Relaxed structures: K2Te

In K2Te, every Te atom was replaced by S or Se. Each began in the structure of K2Te, and the atoms and the lattice relaxed within its symmetry.

K2S (Fm-3m), relaxed in PBE (VASP):
{"group": "Fm-3m", "cell": {"a": 7.468}, "sites": [["K", "8c", 0.25, 0.25, 0.25], ["S", "4a", 0, 0, 0]]}

K2Se (Fm-3m), relaxed in PBE (VASP):
{"group": "Fm-3m", "cell": {"a": 7.752}, "sites": [["K", "8c", 0.25, 0.25, 0.25], ["Se", "4a", 0, 0, 0]]}

K2Se (Fm-3m), held on the lattice of K2Te, relaxed in PBE (VASP):
{"group": "Fm-3m", "cell": {"a": 8.237}, "sites": [["K", "8c", 0.25, 0.25, 0.25], ["Se", "4a", 0, 0, 0]]}
